Tetragonal Pd6IrPt from first principles

This crystal was derived from Rh3Pt (I4/mmm) by making a 1 + 1 superlattice of Pt and Ir (001) planes, then replacing Rh by Pd.

Method
Structure relaxed by r2SCAN in the program VASP. Also run on that structure: the hybrid HSE06 (VASP). Relaxed separately: PBEsol (VASP) and the machine-learned potential SevenNet-l3i5.

Computing times, on virtual CPUs of a shared Intel Xeon server
Method | k-points | One run
r2SCAN (VASP) | 10×10×5 | not given
r2SCAN (GPAW) | 10×10×5 | 9.8 min on 8 CPUs
PBEsol (VASP) | 10×10×5 | not given
TM (VASP) | 10×10×5 | not given
LAK (VASP) | 10×10×5 | not given
HSE06 (VASP) | 8×8×4 | not given
HSEsol (VASP) | 8×8×4 | not given
SevenNet-l3i5 | n/a | under 1 s on 1 CPU
PBEsol+DMFT (w2dynamics) | 10×10×6 | not given
One run is the wall time to compute the 8-atom cell from scratch, at fixed geometry with those k-points, plus any analysis of its bands, orbitals and charges, which differs between methods. HSE06 (VASP) takes its exact exchange from every second k-point along each axis. HSEsol (VASP) takes its exact exchange from every second k-point along each axis. DMFT's k-points and times are for primitive cells, which can have fewer atoms, and one run covers its bands and all the iterations of its loop.

HSE06 tends to make a metal's bands too wide and its moments too large, so a GGA is often nearer to measurement. The density of states is a broadened average over interpolated bands, and can be 20% or more from the value at the Fermi level itself.

Structure
The crystal is tetragonal, P4/mmm (No. 123), with a = 3.918 Å, c = 7.748 Å. Its sites are Pd 1a (0, 0, 0), 1d (1/2, 1/2, 1/2), 4i (0, 1/2, 0.245); Ir 1c (1/2, 1/2, 0); Pt 1b (0, 0, 1/2).

Properties
Property | Method and value
Formation energy (eV/atom) | r2SCAN gives 0.054, PBEsol gives 0.049, SevenNet-l3i5 gives 0.051
Volume per atom (Å³) | r2SCAN gives 14.86, PBEsol gives 14.48, SevenNet-l3i5 gives 15.30
Bulk modulus (GPa) | SevenNet-l3i5 gives 209
Density of states at E_F (states/eV per atom) | r2SCAN gives 1.61, HSE06 gives 0.82, PBEsol gives 1.68

It has no band gap in r2SCAN, and the states at the Fermi level are mainly Pd d and Ir d. It has none in HSE06 or HSEsol either. Dynamical mean-field theory (PBEsol+DMFT in w2dynamics; U = 5.1 eV and J = 0.7 eV on Pd d) describes the paramagnet at 600 K. Such results depend on U and J. The paramagnet is a Fermi liquid. It has a mass enhancement of 1.1 and no large unscreened d moment.

Stability
At 0 K, SevenNet-l3i5 finds no imaginary vibration in a supercell of 32 atoms. In r2SCAN it is unstable against its elements.